Relaxed structures: Ba2CdWO6

In Ba2CdWO6, every Cd atom was replaced by Mg or Zn. Each began in the structure of Ba2CdWO6, and the atoms and the lattice relaxed within its symmetry.

Ba2CdWO6 (Fm-3m), relaxed in r2SCAN+SOC:
{"group": "Fm-3m", "cell": {"a": 8.362}, "sites": [["Ba", "8c", 0.25, 0.25, 0.25], ["Cd", "4a", 0, 0, 0], ["O", "24e", 0, 0, 0.2705], ["W", "4b", 0, 0, 0.5]]}

Ba2MgWO6 (Fm-3m), relaxed in r2SCAN+SOC:
{"group": "Fm-3m", "cell": {"a": 8.112}, "sites": [["Ba", "8c", 0.25, 0.25, 0.25], ["Mg", "4a", 0, 0, 0], ["O", "24e", 0, 0, 0.262], ["W", "4b", 0, 0, 0.5]]}

Ba2ZnWO6 (Fm-3m), relaxed in r2SCAN+SOC:
{"group": "Fm-3m", "cell": {"a": 8.125}, "sites": [["Ba", "8c", 0.25, 0.25, 0.25], ["O", "24e", 0, 0, 0.2628], ["W", "4b", 0, 0, 0.5], ["Zn", "4a", 0, 0, 0]]}

Ba2MgWO6 (Fm-3m), held on the lattice of Ba2CdWO6, relaxed in r2SCAN:
{"group": "Fm-3m", "cell": {"a": 8.363}, "sites": [["Ba", "8c", 0.25, 0.25, 0.25], ["Mg", "4a", 0, 0, 0], ["O", "24e", 0, 0, 0.2664], ["W", "4b", 0, 0, 0.5]]}

Ba2MgWO6 (Fm-3m), held on the lattice of Ba2CdWO6, relaxed in PBEsol:
{"group": "Fm-3m", "cell": {"a": 8.317}, "sites": [["Ba", "8c", 0.25, 0.25, 0.25], ["Mg", "4a", 0, 0, 0], ["O", "24e", 0, 0, 0.2654], ["W", "4b", 0, 0, 0.5]]}

Ba2MgWO6 (Fm-3m), held on the lattice of Ba2CdWO6, relaxed in r2SCAN+SOC:
{"group": "Fm-3m", "cell": {"a": 8.362}, "sites": [["Ba", "8c", 0.25, 0.25, 0.25], ["Mg", "4a", 0, 0, 0], ["O", "24e", 0, 0, 0.2665], ["W", "4b", 0, 0, 0.5]]}
